Relaxed structures: Ti4NbRu5

Films of Ti4NbRu5 with (101) faces were cut to different thicknesses. Each has the bulk's composition, and bare surfaces. Indices refer to the conventional cell of the ordered crystal (P4/m). On the cubic axes of the simpler crystal in which Ti and Nb aren't told apart, (101) is of the type {521}. The in-plane lattice was held at the bulk's, and all atoms relaxed.

The (101) surface of Ti4NbRu5 (P4/m), 5.6 Å film, relaxed in PBEsol:
20
Lattice="6.8577 0 0 0 7.5103 0 0 0 18.0462" pbc="T T F"
Ti 2.023 0.472 6.702
Ru 5.458 4.274 6.738
Ti 6.094 1.851 7.135
Ru 2.695 5.698 7.271
Nb 3.377 3.219 7.584
Ru 0.035 7.022 7.686
Ti 0.632 4.421 8.093
Ru 4.062 0.738 8.177
Ti 4.82 5.725 8.633
Ru 1.343 1.903 8.709
Ru 5.514 3.098 9.337
Ti 2.038 6.786 9.413
Ru 2.795 4.263 9.869
Ti 6.226 0.58 9.953
Ru 6.823 5.49 10.36
Nb 3.48 1.783 10.463
Ru 4.163 6.813 10.775
Ti 0.763 3.15 10.911
Ru 1.4 0.727 11.308
Ti 4.835 4.529 11.344

The (101) surface of Ti4NbRu5 (P4/m), 8.4 Å film, relaxed in PBEsol:
30
Lattice="6.8577 0 0 0 7.5103 0 0 0 20.8464" pbc="T T F"
Ti 2.041 0.535 6.682
Ru 5.476 4.321 6.76
Ti 6.091 1.871 7.105
Ru 2.703 5.711 7.289
Nb 3.394 3.229 7.546
Ru 0.028 7.023 7.689
Ti 0.664 4.432 8.096
Ru 4.082 0.72 8.163
Ru 1.351 1.901 8.721
Ti 4.831 5.688 8.67
Ru 5.506 3.116 9.304
Ti 2.044 6.845 9.336
Ti 6.196 0.598 9.853
Ru 2.745 4.367 9.867
Nb 3.429 1.873 10.423
Ru 0 5.629 10.423
Ti 0.662 3.149 10.994
Ru 4.113 6.891 10.98
Ru 1.352 0.631 11.543
Ti 4.814 4.413 11.51
Ru 5.507 1.846 12.126
Ti 2.027 5.569 12.176
Ru 2.776 3.027 12.683
Ti 6.194 6.825 12.75
Ru 6.83 4.234 13.157
Nb 3.464 0.518 13.301
Ru 4.154 5.546 13.557
Ti 0.767 1.876 13.742
Ru 1.382 6.937 14.086
Ti 4.817 3.212 14.164

The (101) surface of Ti4NbRu5 (P4/m), 11.2 Å film, relaxed in PBEsol:
40
Lattice="6.8577 0 0 0 7.5103 0 0 0 23.6466" pbc="T T F"
Ti 2.039 0.543 6.669
Ru 5.478 4.319 6.76
Ti 6.101 1.878 7.104
Ru 2.707 5.711 7.289
Nb 3.402 3.235 7.531
Ru 0.028 7.018 7.694
Ti 0.671 4.438 8.091
Ru 4.078 0.718 8.17
Ru 1.346 1.907 8.72
Ti 4.825 5.69 8.683
Ru 5.504 3.127 9.31
Ti 2.036 6.855 9.322
Ti 6.195 0.613 9.842
Ru 2.748 4.372 9.872
Nb 3.431 1.875 10.396
Ru 0.002 5.613 10.432
Ti 0.68 3.151 10.979
Ru 4.123 6.861 10.98
Ti 4.814 4.389 11.527
Ru 1.353 0.618 11.556
Ru 5.505 1.874 12.091
Ti 2.044 5.614 12.119
Ru 2.734 3.142 12.667
Ti 6.178 6.852 12.667
Ru 6.855 4.39 13.214
Nb 3.427 0.617 13.25
Ti 0.663 1.88 13.804
Ru 4.11 5.631 13.774
Ti 4.821 3.148 14.324
Ru 1.354 6.875 14.336
Ru 5.511 0.586 14.926
Ti 2.032 4.313 14.964
Ru 2.78 1.775 15.477
Ti 6.186 5.565 15.556
Ru 6.829 2.985 15.953
Nb 3.456 6.768 16.116
Ru 4.15 4.292 16.357
Ti 0.757 0.614 16.542
Ru 1.379 5.684 16.886
Ti 4.819 1.95 16.977
